Orthorhombic ZnAgAsO4 from first principles

ZnAgAsO4 was modelled from CaAgAsO4 (Cmcm) by replacing Ca by Zn.

Method
Structure relaxed by HSE06 in our DFT code. Also run on that structure: MS-B86bl (VASP). Relaxed separately: r2SCAN (our DFT code) and the machine-learned potential MACE-MPA-0+D3(BJ).

Computing times, on virtual CPUs of a shared AMD EPYC server
Method | k-points | One run
HSE06 (our DFT code) | 4×4×3 | 51 s on 2 CPUs
r2SCAN (our DFT code) | 5×5×4 | 56 s on 1 CPU
MS-B86bl (VASP) | 5×5×4 | not given
r2SCAN+D3(BJ) (our DFT code) | 5×5×4 | 32 s on 1 CPU
MN12-SX (VASP) | 3×3×2 | not given
MACE-MPA-0+D3(BJ) | n/a | under 1 s on 1 CPU
One run is the wall time to compute the 14-atom cell from scratch, at fixed geometry with those k-points, plus any analysis of its bands, orbitals and charges, which differs between methods. Semilocal runs correct the energies, forces and stresses of HSE06 (our DFT code) for a coarse k-mesh, and a single run's time leaves them out.

A machine-learned potential finds that this structure, once disturbed, distorts and gains at least 55 meV per atom. MS-B86bl is a meta-GGA “made simple”, meant for molecules on metals. MS-B86bl typically makes a semiconductor's gap 0.8 eV too narrow.

Structure
The crystal is orthorhombic, Cmcm (No. 63), with a = 5.655 Å, b = 8.846 Å, c = 6.930 Å. Its sites are O 8f (0, 0.217, 0.055), 8g (0.241, 0.446, 1/4); Zn 4a (0, 0, 0); As 4c (0, 0.329, 1/4); Ag 4c (0, 0.678, 1/4). Zn has 6 O at 1.95 to 2.32 Å; Ag has 4 O at 2.31 to 2.46 Å; As has 4 O at 1.68 to 1.71 Å.

Stability
At 0 K, HSE06 finds it unstable, with imaginary vibration at the zone centre (down to 63i cm⁻¹), though PBEsol in our DFT code finds no imaginary vibration at the zone centre.

Properties
Property | Method and value
Band gap (eV) | HSE06 gives 2.39, r2SCAN gives 1.13, MS-B86bl gives 0.79
Formation energy (eV/atom) | HSE06 gives −1.106, r2SCAN gives −1.193, MACE-MPA-0+D3(BJ) gives −1.178
Volume per atom (Å³) | HSE06 gives 12.38, r2SCAN gives 12.15, MACE-MPA-0+D3(BJ) gives 12.48
Harmonic-mean electron mass (m_e) | r2SCAN gives 0.287, MS-B86bl gives 0.272
Highest TO phonon at Γ (cm⁻¹) | HSE06 gives 883, r2SCAN gives 858, MACE-MPA-0+D3(BJ) gives 814

In HSE06 the gap is indirect.